Relaxed structures: Sc2InAlN4

In Sc2InAlN4, every Al atom was replaced by Ga or Y. Each began in the structure of Sc2InAlN4, and the atoms and the lattice relaxed within its symmetry.

Sc2InAlN4 (Cmmm), relaxed in TM (VASP):
{"group": "Cmmm", "cell": {"a": 6.301, "b": 8.932, "c": 3.127}, "sites": [["Al", "2c", 0, 0.5, 0.5], ["In", "2d", 0, 0, 0.5], ["N", "4g", 0.2234, 0.5, 0], ["N", "4j", 0, 0.2592, 0.5], ["Sc", "4e", 0.25, 0.25, 0]]}

Sc2InYN4 (Cmmm), relaxed in TM (VASP):
{"group": "Cmmm", "cell": {"a": 6.513, "b": 9.364, "c": 3.3}, "sites": [["In", "2d", 0, 0, 0.5], ["N", "4g", 0.2473, 0, 0], ["N", "4j", 0, 0.2516, 0.5], ["Sc", "4e", 0.25, 0.25, 0], ["Y", "2c", 0, 0.5, 0.5]]}
